Relaxed structures: SrCaZnP2

In SrCaZnP2, every Zn atom was replaced by Be, Cu or Sn. Each began in the structure of SrCaZnP2, and the atoms and the lattice relaxed within its symmetry.

SrCaZnP2 (Cmc21), relaxed in r2SCAN (VASP):
{"group": "Cmc2_1", "cell": {"a": 4.15, "b": 16.196, "c": 6.959}, "sites": [["Ca", "4a", 0, 0.0279, 0.6834], ["P", "4a", 0, 0.1625, 0.4258], ["P", "4a", 0, 0.4419, 0.4762], ["Sr", "4a", 0, 0.203, 0.9975], ["Zn", "4a", 0, 0.4082, 0.8389]]}

SrCaZnP2 (Cmc21), relaxed in AM05 (SIESTA):
{"group": "Cmc2_1", "cell": {"a": 4.135, "b": 16.052, "c": 6.901}, "sites": [["Ca", "4a", 0, 0.0275, 0.6818], ["P", "4a", 0, 0.1633, 0.4276], ["P", "4a", 0, 0.4412, 0.474], ["Sr", "4a", 0, 0.2028, 0.9997], ["Zn", "4a", 0, 0.4085, 0.8388]]}

SrCaBeP2 (Cmc21), relaxed in PBEsol (VASP):
{"group": "Cmc2_1", "cell": {"a": 3.988, "b": 15.522, "c": 6.86}, "sites": [["Be", "4a", 0, 0.4145, 0.6625], ["Ca", "4a", 0, 0.0286, 0.8071], ["P", "4a", 0, 0.1533, 0.092], ["P", "4a", 0, 0.4431, 0.0137], ["Sr", "4a", 0, 0.2078, 0.5028]]}

SrCaCuP2 (Cmc21), relaxed in PBEsol (VASP):
{"group": "Cmc2_1", "cell": {"a": 4.083, "b": 15.549, "c": 6.895}, "sites": [["Ca", "4a", 0, 0.0272, 0.6916], ["Cu", "4a", 0, 0.411, 0.8359], ["P", "4a", 0, 0.1541, 0.4097], ["P", "4a", 0, 0.4418, 0.484], ["Sr", "4a", 0, 0.2098, 0.0006]]}

SrCaSnP2 (Cmc21), relaxed in PBEsol (VASP):
{"group": "Cmc2_1", "cell": {"a": 3.912, "b": 16.646, "c": 7.981}, "sites": [["Ca", "4a", 0, 0.0227, 0.6514], ["P", "4a", 0, 0.1834, 0.5418], ["P", "4a", 0, 0.4689, 0.4184], ["Sn", "4a", 0, 0.3762, 0.8508], ["Sr", "4a", 0, 0.1777, 0.9595]]}

SrCaSnP2 (Cmc21), relaxed in AM05 (SIESTA):
{"group": "Cmc2_1", "cell": {"a": 3.941, "b": 16.77, "c": 7.994}, "sites": [["Ca", "4a", 0, 0.0229, 0.6511], ["P", "4a", 0, 0.1834, 0.5433], ["P", "4a", 0, 0.4682, 0.4188], ["Sn", "4a", 0, 0.3763, 0.8498], ["Sr", "4a", 0, 0.1778, 0.9588]]}

SrCaSnP2 (Cmc21), held on the lattice of SrCaZnP2, relaxed in r2SCAN (VASP):
{"group": "Cmc2_1", "cell": {"a": 4.151, "b": 16.191, "c": 6.958}, "sites": [["Ca", "4a", 0, 0.025, 0.6577], ["P", "4a", 0, 0.1839, 0.5267], ["P", "4a", 0, 0.4642, 0.4273], ["Sn", "4a", 0, 0.3798, 0.8327], ["Sr", "4a", 0, 0.1849, 0.9775]]}

SrCaSnP2 (Cmc21), held on the lattice of SrCaZnP2, relaxed in PBEsol (VASP):
{"group": "Cmc2_1", "cell": {"a": 4.115, "b": 16.007, "c": 6.87}, "sites": [["Ca", "4a", 0, 0.0259, 0.6582], ["P", "4a", 0, 0.1856, 0.5263], ["P", "4a", 0, 0.462, 0.4308], ["Sn", "4a", 0, 0.3799, 0.8294], ["Sr", "4a", 0, 0.1854, 0.9772]]}
